Triclinic Cs4IrS3O from first principles

This crystal was built from Cs4IrO4 (C2/m) by replacing 75% of the O by S in an ordered pattern.

Our DFT code relaxed the cell in PBEsol, with our DFT code's soft PAW datasets, plane waves to 420 eV, Gaussian smearing of 0.1 eV. That geometry also served for the hybrid HSE06 (our DFT code).

Computing times, on virtual CPUs of a shared AMD EPYC server
Method | k-points | One run
PBEsol (our DFT code) | 5×5×5 | 3.9 min on 1 CPU
r2SCAN (our DFT code) | 5×5×5 | 1.9 min on 2 CPUs
HSEsol (our DFT code) | 3×3×3 | 1.8 min on 2 CPUs
HSE06 (our DFT code) | 5×5×5 | 2.4 min on 8 CPUs
One run is the wall time to compute the 9-atom cell from scratch, at fixed geometry with those k-points, plus any analysis of its bands, orbitals and charges, which differs between methods.

Spin-orbit coupling is left out of the properties listed below, though the crystal holds Ir. The formation energy's elemental references include the S8 molecule. Bulk Cs4IrS3O was computed with parallel spins. At its relaxed geometry under PBEsol, the lower of two antiparallel starts ends about 15 meV per magnetic atom lower, so the moment, gap and stability given are not the ground state's.

data_Cs4IrS3O
_symmetry_space_group_name_H-M 'P1'
_symmetry_Int_Tables_number 1
_cell_length_a 6.684
_cell_length_b 6.731
_cell_length_c 6.86
_cell_angle_alpha 68.71
_cell_angle_beta 80.69
_cell_angle_gamma 77.83
loop_
_atom_site_label
_atom_site_fract_x
_atom_site_fract_y
_atom_site_fract_z
O1 0.1894 0.0877 0.728
S1 0.8497 0.9311 0.3115
S2 0.7679 0.3042 0.8594
S3 0.2275 0.672 0.1035
Cs1 0.6144 0.872 0.7883
Cs2 0.348 0.1333 0.2563
Cs3 0.1881 0.5511 0.6573
Cs4 0.7946 0.441 0.3152
Ir1 0.0205 0.0075 0.9806

Property | Method and value
Band gap (eV) | PBEsol gives 0.08, HSE06 gives 1.08
Formation energy (eV/atom) | PBEsol gives −0.867
Spin moment per atom (μB) | PBEsol gives 0.32, HSE06 gives 0.33
Volume per atom (Å³) | PBEsol gives 31.10

The PBEsol gap is so narrow that the bands may be crossed or inverted. The machine-learned potential SevenNet-0 disagrees on the volume per atom, giving 33.94 Å³. r2SCAN-L in the program VASP has no result, as it failed a test of convergence.

At 0 K, r2SCAN in our DFT code finds no imaginary vibration at the zone centre, though the machine-learned potential SevenNet-0 finds a vibration that is very soft or unstable. Its PBEsol energy of mixing from Cs4IrO4 and Cs4IrS4 in the C2/m structure is +19 meV/atom.